Triclinic OsRu3GeSn3 from first principles

This crystal was derived from Ru4GeSi3 (R3; itself made from RuSi by substitution) by replacing Si by Sn, then replacing 25% of the Ru by Os in an ordered pattern.

Method
Quantum ESPRESSO relaxed the cell in PBEsol, with GBRV 1.5 ultrasoft PBEsol pseudopotentials, cutoffs of 60 Ry for the orbitals and 480 Ry for the density, and Gaussian smearing of 0.02 eV. A copy was also relaxed with the machine-learned potential MACE-MPA-0.

Computing times, on virtual CPUs of a shared server
Method | k-points | One run
PBEsol (Quantum ESPRESSO) | 5×5×5 | 4 min on 8 CPUs
SCAN (VASP) | 5×5×5 | not given
HSE06 (VASP) | 3×3×3 | not given
MACE-MPA-0 | n/a | under 1 s on 1 CPU
One run is the wall time to compute the 8-atom cell from scratch, at fixed geometry with those k-points, plus any analysis of its bands, orbitals and charges, which differs between methods.

Structure
The crystal is triclinic (P1). Its primitive cell in POSCAR format:
OsRu3GeSn3
1.0
-3.6334 -2.085 -2.8719
-0.0004 4.1819 -2.88
3.6168 -2.0758 -2.8574
Sn Ge Os Ru
3 1 1 3
Direct
0.6627 0.8314 0.1602
0.8345 0.1583 0.6557
0.155 0.6601 0.8343
0.3341 0.3386 0.337
0.3616 0.1463 0.8762
0.6273 0.6295 0.633
0.1497 0.8779 0.3605
0.8751 0.358 0.1431

Properties
Property | PBEsol | MACE-MPA-0
Formation energy (eV/atom) | 0.015 | −0.019
Volume per atom (Å³) | 16.29 | 16.68
Bulk modulus (GPa) | n/a | 153

It has no band gap in PBEsol. Local-orbital PBE in the program CP2K disagrees on the formation energy, giving 0.187 eV/atom.

Stability
At 0 K, MACE-MPA-0 finds no imaginary vibration in a supercell of 64 atoms. Its PBEsol energy of mixing from Ru4GeSn3 and Os4GeSn3 in the R3 structure is −6 meV/atom.